Relaxed structures from a DFT study of Na on Mg's site in MgAl2O4 (Fd-3m)

They can include metastable forms and reference structures, such as a clean host or a free molecule. Learned potentials proposed many of the starting structures, and made any amorphous part.

A periodic cell (Al24Mg11NaO48, charge +1), relaxed in DD-RSH-CAM:
84
Lattice="-8.0847 -4.0424 4.0424 -4.0424 4.0424 8.0847 -4.0424 8.0847 -4.0424" pbc="T T T"
Al -4.073 6.049 -2.035
Al -6.044 8.086 -2.025
O -5.995 6.125 -1.917
O -9.948 3.865 -0.161
O -4.183 6.115 -0.109
O -5.984 7.926 -0.095
Al -1.994 2.036 -0.012
Al -8.114 4.021 0.009
Al -6.062 6.045 -0.023
O -3.91 1.912 0.117
O -6.208 4.159 0.126
O -8.012 5.963 0.172
Mg -7.049 1.003 1.001
Mg -7.065 9.108 0.978
Na -11.058 5.135 1.094
O -3.909 0.114 1.903
O -10.261 1.878 1.872
O -2.108 1.914 1.911
O -8.012 4.216 1.929
O -6.116 5.949 1.913
Al -4.005 2.026 2.012
Al -6.025 4.042 2.005
Al -7.899 6.082 2.041
O -8.208 -0.084 2.091
O -5.942 2.162 2.103
O -4.137 3.926 2.131
O -8.212 7.959 2.11
O -12.299 3.847 2.195
O -10.234 6.687 2.636
Mg -5.038 -1.007 3.012
Mg -9.118 2.999 2.979
Mg -4.994 7.051 3.06
O -10.12 7.729 3.683
O -8.238 -1.819 3.868
O -10.029 -0.078 3.887
O -4.163 2.142 3.912
O -5.937 3.957 3.895
O -8.212 6.157 3.911
Al -8.127 0.027 3.986
Al -6.072 2.095 3.965
Al -12.171 3.981 4.048
Al -4.006 4.043 4.039
Al -7.964 8.055 4.006
O -6.163 0.153 4.09
O -7.959 1.945 4.109
O -6.157 8.176 4.129
O -8.022 9.92 4.119
O -10.215 4.087 4.166
O -12.019 5.879 4.227
Al -10.1 5.86 4.256
Mg -11.111 1.005 5.058
Mg -7.058 5.032 5.058
Mg -11.239 9.143 5.103
O -7.972 0.2 5.885
Al -6.051 0.231 5.863
O -6.156 2 5.911
O -3.909 4.159 5.936
O -8.027 8.162 5.875
Al -8.108 2.057 6.024
O -11.992 4.11 5.97
O -10.202 5.909 6.024
Al -6.061 8.071 6.047
Al -10.122 3.977 6.131
Al -12.161 6.018 6.096
O -5.961 6.184 6.143
Al -14.144 8.064 6.076
O -9.991 2.123 6.187
O -8.213 3.932 6.171
O -14.037 6.135 6.173
O -12.214 7.928 6.171
Mg -9.02 -1.021 7.059
Mg -5.011 3.089 7.092
Mg -9.081 7.085 7.115
O -8.176 2.135 7.939
O -9.969 3.9 7.993
O -12.229 6.145 7.979
Al -10.084 1.991 8.102
Al -8.062 4.053 8.085
Al -14.144 6.071 8.073
O -10.176 0.09 8.197
O -11.975 1.892 8.207
O -6.17 4.165 8.194
O -10.181 1.893 9.99
Al -12.114 2.029 10.115

A periodic cell (Al24Mg11NaO48, net moment 1 μB), relaxed in DD-RSH-CAM:
84
Lattice="-8.0847 -4.0424 4.0424 -4.0424 4.0424 8.0847 -4.0424 8.0847 -4.0424" pbc="T T T"
Al -4.027 5.952 -2.037
O -5.933 6.2 -1.913
O -9.918 3.857 -0.187
O -4.154 6.196 -0.13
O -5.931 7.977 -0.135
Al -2.027 2.04 -0.02
Al -8.083 4.034 -0.016
Al -6.068 6.061 0.002
O -3.935 1.901 0.115
O -6.165 4.166 0.103
O -7.956 5.956 0.105
Mg -7.061 1.006 1.009
Na -11.094 5.068 0.987
Mg -7.071 9.108 0.996
O -3.976 0.11 1.91
O -10.231 1.914 1.903
O -2.152 1.895 1.91
O -7.961 4.161 1.9
O -6.168 5.959 1.898
Al -2.147 0.013 2.01
Al -4.063 2.039 2.017
Al -6.068 4.047 2.019
Al -8.086 6.076 2.026
Al -10.096 8.082 2.029
O -8.209 -0.091 2.11
O -5.953 2.143 2.131
O -4.159 3.936 2.132
O -8.166 7.999 2.136
O -12.337 3.839 2.226
O -9.922 6.243 2.203
Mg -9.092 3.035 3.018
Mg -5.089 -1.033 3.053
Mg -5.061 7.07 3.054
O -8.279 -1.844 3.866
O -10.026 -0.085 3.912
O -4.161 2.136 3.918
O -5.947 3.925 3.922
O -8.162 6.187 3.943
Al -8.098 -0.004 4.035
Al -6.07 2.018 4.044
Al -4.04 4.042 4.047
Al -10.078 6.079 4.036
O -9.968 8 3.951
Al -8.071 8.082 4.025
O -6.183 0.119 4.157
O -7.976 1.91 4.154
Al -12.109 4.051 4.156
O -10.223 4.146 4.158
O -12.001 5.93 4.153
O -6.173 8.213 4.155
O -7.966 9.999 4.167
Mg -7.07 5.041 5.047
Mg -11.109 9.107 5.039
Mg -11.118 1.02 5.059
O -3.929 4.146 5.945
O -10.205 5.936 5.939
O -7.971 8.173 5.947
O -7.975 0.116 5.954
O -6.176 1.91 5.952
O -12.001 4.145 5.981
Al -8.082 2.011 6.06
Al -10.086 4.037 6.071
O -14.005 6.15 6.142
Al -12.107 6.074 6.067
O -5.975 6.185 6.149
O -12.202 7.963 6.145
Al -14.134 8.071 6.061
O -9.991 2.136 6.18
O -8.194 3.922 6.174
Mg -9.087 -1.024 7.069
Mg -5.05 3.035 7.08
Mg -9.1 7.059 7.073
O -8.2 2.138 7.969
O -9.989 3.923 7.968
O -12.198 6.157 7.955
Al -10.108 2.011 8.089
Al -8.101 4.04 8.07
Al -14.123 6.068 8.062
O -10.216 0.104 8.192
O -12.013 1.903 8.199
O -6.193 4.152 8.211
O -10.223 1.9 9.986
Al -12.137 2.022 10.112
Al -14.136 4.038 10.096

A periodic cell (Al24Mg11NaO48, charge -1), relaxed in DD-RSH-CAM:
84
Lattice="-8.0847 -4.0424 4.0424 -4.0424 4.0424 8.0847 -4.0424 8.0847 -4.0424" pbc="T T T"
Al -4.054 6.071 -2.014
Al -6.063 8.069 -2.007
O -5.981 6.151 -1.892
O -9.913 3.855 -0.197
O -4.176 6.148 -0.084
O -5.98 7.953 -0.087
Al -2.017 2.033 -0.014
Al -8.087 4.027 -0.014
Al -6.075 6.054 0.007
O -3.935 1.906 0.111
O -6.177 4.142 0.119
O -7.971 5.939 0.12
Mg -7.06 1.01 1
Na -11.115 5.047 1.007
Mg -7.077 9.098 1.006
O -3.939 0.107 1.91
O -10.223 1.913 1.9
O -2.145 1.905 1.906
O -7.964 4.148 1.91
O -6.179 5.939 1.918
Al -4.04 2.016 2.02
Al -6.07 4.038 2.021
Al -8.089 6.07 2.032
Al -10.09 8.081 2.033
O -8.208 -0.085 2.103
O -5.945 2.131 2.134
O -4.159 3.924 2.138
O -8.172 7.998 2.146
O -12.32 3.855 2.21
O -9.916 6.25 2.206
Mg -5.064 -1.031 3.048
Mg -9.108 3.037 3.015
Mg -5.058 7.08 3.029
O -8.272 -1.832 3.85
O -10.02 -0.084 3.914
O -4.157 2.134 3.925
O -5.948 3.923 3.929
Al -8.095 -0.002 4.027
Al -6.063 2.018 4.043
Al -12.136 4.026 4.036
Al -4.039 4.039 4.042
Al -10.09 6.071 4.033
O -8.17 6.192 3.953
O -9.976 7.998 3.951
Al -8.078 8.099 4.044
O -6.174 8.21 4.149
O -6.176 0.123 4.155
O -7.97 1.914 4.152
O -10.213 4.148 4.159
O -12.002 5.938 4.152
O -7.968 9.999 4.155
Mg -7.073 5.047 5.049
Mg -11.116 9.098 5.046
Mg -11.122 1.009 5.063
O -7.968 0.123 5.947
O -12.003 4.143 5.946
O -3.925 4.156 5.935
O -10.205 5.939 5.943
O -7.973 8.21 5.949
O -6.172 1.916 5.95
Al -12.116 6.054 6.048
Al -8.08 2.017 6.06
Al -10.101 4.038 6.052
O -14.015 6.15 6.142
O -5.975 6.194 6.147
O -12.209 7.953 6.143
Al -14.13 8.069 6.059
O -9.988 2.131 6.177
O -8.194 3.923 6.174
Mg -9.074 -1.031 7.059
Mg -5.037 3.047 7.085
Mg -9.093 7.08 7.064
O -12.207 6.149 7.947
O -8.197 2.134 7.966
O -9.985 3.924 7.963
Al -10.102 2.016 8.082
Al -8.081 4.04 8.084
Al -14.136 6.071 8.068
O -10.213 0.107 8.183
O -12.011 1.906 8.188
O -6.188 4.156 8.197
O -10.216 1.905 9.976
Al -12.136 2.034 10.105
Al -14.154 4.059 10.096

A periodic cell (Al24Mg11NaO48, net moment 1 μB), relaxed in DD-RSH-CAM:
84
Lattice="-8.0847 -4.0424 4.0424 -4.0424 4.0424 8.0847 -4.0424 8.0847 -4.0424" pbc="T T T"
Al -4.056 6.065 -2.022
Al -6.06 8.074 -2.011
O -5.978 6.144 -1.903
O -9.918 3.856 -0.188
O -4.168 6.14 -0.095
O -5.977 7.943 -0.085
Al -2.017 2.036 -0.011
Al -8.087 4.014 -0.019
Al -6.055 6.046 -0.016
O -3.928 1.907 0.12
O -6.182 4.144 0.122
O -7.968 5.939 0.133
Mg -7.058 1.005 1.001
Na -11.14 5.03 0.982
Mg -7.084 9.091 0.998
O -3.93 0.109 1.914
O -10.233 1.905 1.889
O -2.135 1.908 1.913
O -7.963 4.161 1.913
O -6.144 5.939 1.914
Al -4.028 2.014 2.024
Al -6.044 4.023 2.016
Al -7.966 6.045 2.011
O -8.213 -0.082 2.101
O -5.945 2.131 2.131
O -4.15 3.918 2.139
O -8.221 7.951 2.123
O -12.311 3.856 2.205
O -9.904 6.264 2.219
Mg -5.053 -1.02 3.041
Mg -9.109 3.025 3.013
Mg -5.031 7.081 3.04
O -8.266 -1.826 3.857
O -10.022 -0.082 3.909
O -4.164 2.136 3.931
O -5.949 3.934 3.918
O -8.214 6.17 3.909
O -9.999 7.951 3.901
Al -8.107 0.005 4.016
Al -6.067 2.041 4.023
Al -12.142 4.014 4.036
Al -4.033 4.044 4.045
Al -8.083 8.093 4.039
O -6.195 8.193 4.131
O -7.985 9.981 4.137
O -6.173 0.129 4.167
O -7.971 1.915 4.151
O -10.209 4.161 4.16
O -11.989 5.939 4.154
Al -10.111 6.045 4.156
Mg -7.075 5.045 5.048
Mg -11.124 9.091 5.039
Mg -11.121 1.005 5.064
O -7.956 0.129 5.949
O -6.175 1.953 5.947
O -12 4.144 5.941
O -3.922 4.162 5.938
O -7.991 8.193 5.928
Al -6.075 0.126 6.047
O -10.208 5.938 5.978
Al -6.074 8.092 6.048
Al -8.1 2.041 6.055
Al -10.107 4.023 6.079
Al -12.139 6.046 6.068
O -14.026 6.143 6.144
O -5.978 6.194 6.144
O -12.207 7.943 6.145
Al -14.133 8.074 6.062
O -9.991 2.131 6.178
O -8.204 3.934 6.174
Mg -9.081 -1.02 7.069
Mg -5.033 3.075 7.089
Mg -9.083 7.081 7.091
O -8.191 2.136 7.959
O -9.983 3.918 7.972
O -12.217 6.14 7.954
Al -10.098 2.014 8.094
Al -8.077 4.044 8.09
Al -14.144 6.065 8.067
O -10.209 0.109 8.192
O -12.003 1.907 8.194
O -6.185 4.162 8.201
O -10.209 1.908 9.987
Al -12.133 2.036 10.106

A periodic cell (Al24Mg11NaO48, charge +1, net moment 2 μB), relaxed in DD-RSH-CAM:
84
Lattice="-8.0847 -4.0424 4.0424 -4.0424 4.0424 8.0847 -4.0424 8.0847 -4.0424" pbc="T T T"
Al -4.033 5.946 -2.027
O -5.931 6.197 -1.906
O -9.89 3.839 -0.214
O -4.146 6.206 -0.127
O -5.937 7.983 -0.122
Al -2.02 2.025 -0.019
Al -7.957 4.061 0.005
Al -6.051 6.081 0.009
O -3.925 1.895 0.115
O -6.128 4.168 0.103
O -7.953 5.946 0.103
Mg -7.067 1.016 1.014
Na -11.114 5.07 1.009
Mg -7.081 9.116 1.004
O -3.972 0.106 1.908
O -10.229 1.916 1.893
O -2.144 1.888 1.904
O -7.96 4.16 1.887
O -6.168 5.953 1.896
Al -2.146 0.011 2.01
Al -4.058 2.033 2.012
Al -6.049 4.047 2.034
Al -8.083 6.081 2.035
Al -10.1 8.083 2.022
O -8.211 -0.095 2.103
O -5.951 2.148 2.126
O -4.155 3.935 2.126
O -8.167 7.997 2.145
O -12.337 3.839 2.232
O -9.925 6.236 2.198
Mg -5.082 -1.027 3.041
Mg -9.091 3.037 3.032
Mg -5.052 7.046 3.048
O -8.264 -1.857 3.859
O -10.019 -0.095 3.911
O -4.158 2.139 3.914
O -5.948 3.926 3.922
O -8.174 6.178 3.949
Al -8.091 -0.007 4.031
Al -6.069 2.013 4.041
Al -4.053 4.04 4.026
Al -10.087 6.081 4.039
O -9.978 7.997 3.956
Al -8.09 8.06 4.032
O -7.974 1.907 4.148
O -6.179 0.115 4.151
Al -12.118 4.061 4.166
O -10.235 4.16 4.162
O -12.02 5.946 4.17
O -6.176 8.17 4.157
O -7.954 9.999 4.168
Mg -7.073 5.034 5.05
Mg -11.118 9.116 5.041
Mg -11.108 1.016 5.055
O -7.971 0.115 5.944
O -6.175 1.907 5.947
O -3.911 4.141 5.939
O -7.965 8.17 5.946
O -12.02 4.168 5.995
O -10.226 5.953 5.954
Al -8.081 2.013 6.053
Al -10.089 4.047 6.073
Al -12.113 6.081 6.071
Al -6.052 8.055 6.071
O -9.996 2.148 6.172
O -8.2 3.926 6.175
O -14.028 6.197 6.192
O -5.971 6.172 6.152
O -12.244 7.983 6.186
Mg -9.081 -1.027 7.04
Mg -5.054 3.028 7.069
Mg -9.074 7.046 7.07
O -8.208 2.139 7.964
O -9.996 3.935 7.967
O -12.249 6.206 7.976
Al -10.11 2.033 8.064
Al -8.097 4.04 8.07
Al -14.15 5.946 8.09
O -10.214 0.106 8.151
O -12.008 1.895 8.198
O -6.184 4.141 8.211
Al -10.112 0.011 9.976
O -10.219 1.888 9.978
Al -12.141 2.025 10.103

A periodic cell (Al24Mg11NaO48, charge +1, net moment 2 μB), relaxed in HSE06:
84
Lattice="-8.0847 -4.0424 4.0424 -4.0424 4.0424 8.0847 -4.0424 8.0847 -4.0424" pbc="T T T"
Al -4.032 5.969 -2.027
O -5.943 6.186 -1.904
O -9.883 3.832 -0.222
O -4.148 6.194 -0.114
O -5.948 7.984 -0.108
Al -2.017 2.024 -0.016
Al -7.979 4.061 0.003
Al -6.058 6.076 0.013
O -3.928 1.898 0.112
O -6.131 4.163 0.097
O -7.96 5.952 0.099
Mg -7.063 1.011 1.02
Na -11.115 5.024 1.008
Mg -7.091 9.118 1.004
O -3.969 0.101 1.914
O -10.223 1.923 1.899
O -2.139 1.893 1.908
O -7.965 4.158 1.891
O -6.166 5.957 1.901
Al -2.127 0.012 2.012
Al -4.055 2.031 2.012
Al -6.052 4.046 2.033
Al -8.087 6.08 2.034
Al -10.103 8.083 2.019
O -8.206 -0.094 2.104
O -5.953 2.144 2.122
O -4.152 3.939 2.123
O -8.167 7.998 2.14
O -12.345 3.832 2.24
O -9.936 6.225 2.186
Mg -5.084 -1.026 3.043
Mg -9.092 3.041 3.031
Mg -5.053 7.049 3.05
O -8.253 -1.866 3.869
O -10.019 -0.094 3.917
O -4.155 2.137 3.917
O -5.951 3.933 3.925
Al -8.089 -0.006 4.033
Al -6.069 2.016 4.04
Al -4.051 4.041 4.029
Al -10.089 6.081 4.035
O -8.172 6.178 3.951
O -9.983 7.998 3.955
Al -8.089 8.068 4.034
O -6.176 0.115 4.148
O -7.977 1.914 4.145
Al -12.12 4.061 4.144
O -10.231 4.158 4.158
O -12.023 5.952 4.163
O -6.171 8.177 4.153
O -7.961 10.006 4.162
Mg -11.118 9.118 5.032
Mg -11.103 1.011 5.059
Mg -7.072 5.037 5.051
O -7.975 0.115 5.947
O -3.916 4.138 5.944
O -6.172 1.912 5.95
O -12.026 4.163 5.991
O -10.221 5.957 5.956
O -7.97 8.177 5.951
Al -8.082 2.016 6.053
Al -10.09 4.046 6.071
Al -12.109 6.076 6.064
Al -6.052 8.063 6.07
O -10 2.144 6.169
O -8.197 3.933 6.172
O -14.027 6.186 6.18
O -5.972 6.172 6.15
O -12.231 7.984 6.174
Mg -9.08 -1.026 7.038
Mg -5.054 3.032 7.069
Mg -9.072 7.049 7.07
O -8.205 2.137 7.967
O -10 3.939 7.97
O -12.236 6.194 7.975
Al -10.11 2.031 8.068
Al -8.094 4.041 8.072
Al -14.15 5.969 8.09
O -10.208 0.101 8.153
O -12.01 1.898 8.195
O -6.179 4.138 8.207
Al -10.111 0.012 9.996
O -10.214 1.893 9.983
Al -12.138 2.024 10.105
